Relaxed structures: Cu3SbS4

In Cu3SbS4, one Sb atom in 4 was replaced by Ti or Bi. All runs used one cell of 32 atoms, in which the atoms and the lattice relaxed.

Cu3SbS4 (I-42m), relaxed in BEEF-vdW (VASP):
{"group": "I-42m", "cell": {"a": 5.468, "c": 10.929}, "sites": [["Cu", "2a", 0, 0, 0], ["Cu", "4d", 0, 0.5, 0.25], ["S", "8i", 0.2388, 0.2388, 0.1313], ["Sb", "2b", 0, 0, 0.5]]}

Cu3SbS4 (I-42m), relaxed in HSE06 (our DFT code):
{"group": "I-42m", "cell": {"a": 5.406, "c": 10.792}, "sites": [["Cu", "2a", 0, 0, 0], ["Cu", "4d", 0, 0.5, 0.25], ["S", "8i", 0.2462, 0.2462, 0.1287], ["Sb", "2b", 0, 0, 0.5]]}

Cu3SbS4 (I-42m), relaxed in HSE03 (our DFT code):
{"group": "I-42m", "cell": {"a": 5.41, "c": 10.8}, "sites": [["Cu", "2a", 0, 0, 0], ["Cu", "4d", 0, 0.5, 0.25], ["S", "8i", 0.2458, 0.2458, 0.1289], ["Sb", "2b", 0, 0, 0.5]]}

Ti substituting for Sb in Cu3SbS4 (I-42m), 1 in 4, relaxed in r2SCAN (our DFT code):
{"group": "I-4m2", "cell": {"a": 7.558, "c": 21.362}, "sites": [["Cu", "4e", 0, 0, 0.2504], ["Cu", "4f", 0, 0.5, 0.0002], ["Cu", "16j", 0.2461, 0.2493, 0.1231], ["S", "8i", 0, 0.2375, 0.8162], ["S", "8i", 0, 0.2394, 0.3166], ["S", "8i", 0, 0.2504, 0.0615], ["S", "8i", 0, 0.2621, 0.5661], ["Sb", "2b", 0, 0, 0.5], ["Sb", "2c", 0, 0.5, 0.25], ["Sb", "2d", 0, 0.5, 0.75], ["Ti", "2a", 0, 0, 0]]}

Ti substituting for Sb in Cu3SbS4 (I-42m), 1 in 4, relaxed in PBEsol (our DFT code):
{"group": "I-4m2", "cell": {"a": 7.504, "c": 21.156}, "sites": [["Cu", "4e", 0, 0, 0.2507], ["Cu", "4f", 0, 0.5, 0.0002], ["Cu", "16j", 0.2463, 0.2491, 0.1232], ["S", "8i", 0, 0.233, 0.817], ["S", "8i", 0, 0.2357, 0.3178], ["S", "8i", 0, 0.2521, 0.0617], ["S", "8i", 0, 0.2661, 0.5669], ["Sb", "2b", 0, 0, 0.5], ["Sb", "2c", 0, 0.5, 0.25], ["Sb", "2d", 0, 0.5, 0.75], ["Ti", "2a", 0, 0, 0]]}

Ti substituting for Sb in Cu3SbS4 (I-42m), 1 in 4, relaxed in HSE06 (our DFT code):
{"group": "I-4m2", "cell": {"a": 7.598, "c": 21.524}, "sites": [["Cu", "4e", 0, 0, 0.2494], ["Cu", "4f", 0, 0.5, 0.001], ["Cu", "16j", 0.2453, 0.251, 0.123], ["S", "8i", 0, 0.2448, 0.3146], ["S", "8i", 0, 0.2454, 0.8152], ["S", "8i", 0, 0.246, 0.061], ["S", "8i", 0, 0.2551, 0.5646], ["Sb", "2b", 0, 0, 0.5], ["Sb", "2c", 0, 0.5, 0.25], ["Sb", "2d", 0, 0.5, 0.75], ["Ti", "2a", 0, 0, 0]]}

Bi substituting for Sb in Cu3SbS4 (I-42m), 1 in 4, relaxed in r2SCAN (our DFT code):
{"group": "I-4m2", "cell": {"a": 7.619, "c": 21.605}, "sites": [["Bi", "2a", 0, 0, 0], ["Cu", "4e", 0, 0, 0.2465], ["Cu", "4f", 0, 0.5, 0], ["Cu", "16j", 0.2466, 0.25, 0.3742], ["S", "8i", 0, 0.2325, 0.313], ["S", "8i", 0, 0.2405, 0.8177], ["S", "8i", 0, 0.262, 0.5661], ["S", "8i", 0, 0.2786, 0.0702], ["Sb", "2b", 0, 0, 0.5], ["Sb", "2c", 0, 0.5, 0.25], ["Sb", "2d", 0, 0.5, 0.75]]}

Bi substituting for Sb in Cu3SbS4 (I-42m), 1 in 4, relaxed in PBEsol (our DFT code):
{"group": "I-4m2", "cell": {"a": 7.567, "c": 21.382}, "sites": [["Bi", "2a", 0, 0, 0], ["Cu", "4e", 0, 0, 0.2465], ["Cu", "4f", 0, 0.5, 0.5007], ["Cu", "16j", 0.2466, 0.2493, 0.3742], ["S", "8i", 0, 0.2278, 0.3142], ["S", "8i", 0, 0.2355, 0.8186], ["S", "8i", 0, 0.2664, 0.5671], ["S", "8i", 0, 0.2813, 0.0706], ["Sb", "2b", 0, 0, 0.5], ["Sb", "2c", 0, 0.5, 0.25], ["Sb", "2d", 0, 0.5, 0.75]]}

Bi substituting for Sb in Cu3SbS4 (I-42m), 1 in 4, relaxed in BEEF-vdW (VASP):
{"group": "I-4m2", "cell": {"a": 7.756, "c": 21.978}, "sites": [["Bi", "2a", 0, 0, 0], ["Cu", "4e", 0, 0, 0.247], ["Cu", "4f", 0, 0.5, 0.0002], ["Cu", "16j", 0.2471, 0.2502, 0.3744], ["S", "8i", 0, 0.2337, 0.313], ["S", "8i", 0, 0.2409, 0.8173], ["S", "8i", 0, 0.2613, 0.5658], ["S", "8i", 0, 0.277, 0.0698], ["Sb", "2b", 0, 0, 0.5], ["Sb", "2c", 0, 0.5, 0.25], ["Sb", "2d", 0, 0.5, 0.75]]}

Bi substituting for Sb in Cu3SbS4 (I-42m), 1 in 4, relaxed in HSE06 (our DFT code):
{"group": "I-4m2", "cell": {"a": 7.664, "c": 21.674}, "sites": [["Bi", "2a", 0, 0, 0], ["Cu", "4e", 0, 0, 0.2476], ["Cu", "4f", 0, 0.5, 0.0021], ["Cu", "16j", 0.2469, 0.2496, 0.3744], ["S", "8i", 0, 0.2433, 0.3126], ["S", "8i", 0, 0.2485, 0.8152], ["S", "8i", 0, 0.2536, 0.564], ["S", "8i", 0, 0.265, 0.0681], ["Sb", "2b", 0, 0, 0.5], ["Sb", "2c", 0, 0.5, 0.25], ["Sb", "2d", 0, 0.5, 0.75]]}

Bi substituting for Sb in Cu3SbS4 (I-42m), 1 in 4, relaxed in HSE03 (our DFT code):
{"group": "I-4m2", "cell": {"a": 7.671, "c": 21.691}, "sites": [["Bi", "2a", 0, 0, 0], ["Cu", "4e", 0, 0, 0.2476], ["Cu", "4f", 0, 0.5, 0.002], ["Cu", "16j", 0.2468, 0.2498, 0.3744], ["S", "8i", 0, 0.2428, 0.3126], ["S", "8i", 0, 0.2481, 0.8153], ["S", "8i", 0, 0.254, 0.5642], ["S", "8i", 0, 0.2661, 0.0683], ["Sb", "2b", 0, 0, 0.5], ["Sb", "2c", 0, 0.5, 0.25], ["Sb", "2d", 0, 0.5, 0.75]]}
